Computed properties of InYAl (P63/mmc)

InYAl was built from MgYAl (P63/mmc) by replacing Mg by In.

Structure relaxed by r2SCAN in our DFT code. Relaxed separately: the hybrid HSE06 (our DFT code), PBEsol (our DFT code) and the hybrid HSEsol+SOC (our DFT code).

Computing times, on virtual CPUs of a shared AMD EPYC server
Method | k-points | One run
r2SCAN (our DFT code) | 9×9×5 | 35 s on 1 CPU
r2SCAN (VASP) | 9×9×5 | not given
PBEsol (our DFT code) | 9×9×5 | 19 s on 1 CPU
LAK (VASP) | 9×9×5 | not given
OFR2 (VASP) | 9×9×5 | not given
HSE06 (our DFT code) | 7×7×4 | 42 s on 2 CPUs
HSEsol+SOC (our DFT code) | 7×7×4 | 2 min on 8 CPUs
One run is the wall time to compute the 6-atom cell from scratch, at fixed geometry with those k-points, plus any analysis of its bands, orbitals and charges, which differs between methods.

A machine-learned potential finds that this structure, once disturbed, distorts and gains at least 10 meV per atom. HSE06 tends to make a metal's bands too wide and its moments too large, so a GGA is often nearer to measurement. HSEsol+SOC tends to make a metal's bands too wide and its moments too large, so a GGA is often nearer to measurement. HSEsol is HSE06's screened hybrid on PBEsol in place of PBE. The density of states is a broadened average over interpolated bands, and can be 20% or more from the value at the Fermi level itself.

{"space_group": "P63/mmc (No. 194)", "abc_angstrom": [4.679, 4.679, 7.283], "angles": [90, 90, 120], "sites": [["In", "2c", 0.3333, 0.6667, 0.25], ["Al", "2d", 0.6667, 0.3333, 0.25], ["Y", "2a", 0, 0, 0]]}

At 0 K, PBEsol finds no imaginary vibration at the zone centre, though the machine-learned potential MACE-MPA-0 finds it unstable, with imaginary vibration at the zone centre (down to 29i cm⁻¹).

Property | r2SCAN | HSE06 | PBEsol | HSEsol+SOC
Formation energy (eV/atom) | −0.543 | −0.545 | −0.491 | n/a
Volume per atom (Å³) | 23.02 | 22.87 | 22.34 | 22.24
Bulk modulus (GPa) | n/a | 72 | 74 | n/a
Density of states at E_F (states/eV per atom) | 0.39 | 0.36 | 0.42 | 0.34
Highest phonon at Γ (cm⁻¹) | n/a | 289 | 296 | n/a

It has no band gap in r2SCAN. It has none in HSE06 or HSEsol+SOC either.